Relaxed structures: MgCd2ZnS2O2

Films of MgCd2ZnS2O2 with (110) faces were cut to different thicknesses. Each has the bulk's composition, and bare surfaces. Indices refer to the conventional cell of the ordered crystal (Amm2). The in-plane lattice was held at the bulk's, and all atoms relaxed.

The (110) surface of MgCd2ZnS2O2 (Amm2), 3.5 Å film, relaxed in PBE:
16
Lattice="9.3587 0 0 0 9.5765 0 0 0 16.1887" pbc="T T F"
S 1.804 3.652 6.225
S 7.547 3.652 6.404
Cd 0.055 2.039 6.945
Cd 0.055 5.266 6.943
O 9.328 7.092 7.848
O 9.328 0.217 7.857
Zn 5.971 3.649 7.911
Mg 3.347 3.648 7.991
Mg 8.026 8.441 8.198
O 4.649 2.296 8.331
O 4.649 4.998 8.341
Zn 1.291 8.44 8.278
Cd 4.735 0.474 9.244
Cd 4.735 6.823 9.246
S 2.867 8.438 9.785
S 6.483 8.438 9.964

The (110) surface of MgCd2ZnS2O2 (Amm2), 5.2 Å film, relaxed in PBE:
24
Lattice="9.3587 0 0 0 9.5765 0 0 0 17.9369" pbc="T T F"
O 9.078 7.705 6.839
S 7.558 3.832 6.988
S 2.143 4.426 7.281
Cd 0.389 2.645 7.39
Cd 9.189 5.662 7.468
Mg 7.842 9.028 7.489
Zn 1.102 8.702 7.638
O 9.294 0.641 8.009
O 4.969 1.995 8.42
Cd 4.444 6.207 8.479
Mg 3.594 3.271 8.968
Zn 6.419 3.271 8.968
S 2.781 8.06 8.968
S 6.212 8.06 8.968
Cd 4.444 0.335 9.458
O 4.969 4.548 9.517
O 9.294 5.901 9.928
Zn 1.102 7.417 10.299
Mg 7.842 7.091 10.448
Cd 9.189 0.881 10.469
Cd 0.389 3.898 10.547
S 2.143 2.117 10.656
S 7.558 2.711 10.948
O 9.078 8.415 11.097

The (110) surface of MgCd2ZnS2O2 (Amm2), 7.0 Å film, relaxed in PBE:
32
Lattice="9.3587 0 0 0 9.5765 0 0 0 19.6851" pbc="T T F"
O 9.285 7.575 6.702
S 7.418 4.059 7.115
S 2.002 4.239 7.064
Cd 0.135 2.631 7.165
Mg 7.996 8.836 7.299
Zn 1.261 8.597 7.527
O 9.343 0.578 7.813
Cd 9.33 5.675 7.763
O 4.694 1.995 8.484
Cd 4.617 6.376 8.731
Zn 6.135 3.248 8.803
Mg 3.319 3.292 8.868
S 6.474 8.067 8.946
S 2.818 8.128 9.007
Cd 4.707 0.233 9.569
O 4.692 4.511 9.639
O 0.013 6.062 10.046
Cd 0.028 0.764 10.116
S 7.498 2.445 10.678
S 1.794 2.506 10.74
Mg 7.999 7.281 10.817
Zn 1.456 7.325 10.882
Cd 9.297 4.197 10.954
O 0.015 8.578 11.201
O 4.663 0.418 11.872
Cd 4.651 4.897 11.922
Zn 5.94 1.976 12.158
Mg 3.317 1.737 12.387
Cd 4.815 7.942 12.521
S 6.681 6.334 12.621
S 2.739 6.514 12.57
O 4.606 2.998 12.983

The (110) surface of MgCd2ZnS2O2 (Amm2), 8.7 Å film, relaxed in PBE:
40
Lattice="9.3587 0 0 0 9.5765 0 0 0 21.4333" pbc="T T F"
O 9.26 7.663 6.809
S 7.503 4.012 6.993
S 2.066 4.399 7.138
Cd 0.259 2.686 7.305
Mg 7.964 8.941 7.38
Zn 1.223 8.668 7.661
Cd 9.25 5.708 7.769
O 9.325 0.646 7.971
O 4.776 1.963 8.406
Cd 4.334 6.406 8.632
Zn 6.228 3.226 8.698
Mg 3.397 3.25 8.824
S 6.368 8.021 8.881
S 2.795 8.3 9.154
O 4.768 4.551 9.484
Cd 4.933 0.386 9.761
O 9.257 6.041 10.085
Cd 9.347 0.884 10.285
S 1.918 2.513 10.717
S 7.389 2.513 10.717
Zn 1.322 7.301 10.717
Mg 7.87 7.301 10.717
Cd 9.347 4.142 11.148
O 9.257 8.562 11.348
Cd 4.933 4.641 11.672
O 4.768 0.475 11.95
S 2.795 6.302 12.28
Mg 3.397 1.776 12.609
S 6.368 6.581 12.553
Zn 6.228 1.8 12.736
Cd 4.334 8.197 12.801
O 4.776 3.063 13.027
O 9.325 4.381 13.462
Cd 9.25 8.894 13.664
Zn 1.223 5.934 13.773
Cd 0.259 2.34 14.128
Mg 7.964 5.662 14.054
S 2.066 0.627 14.295
S 7.503 1.014 14.441
O 9.26 6.94 14.624
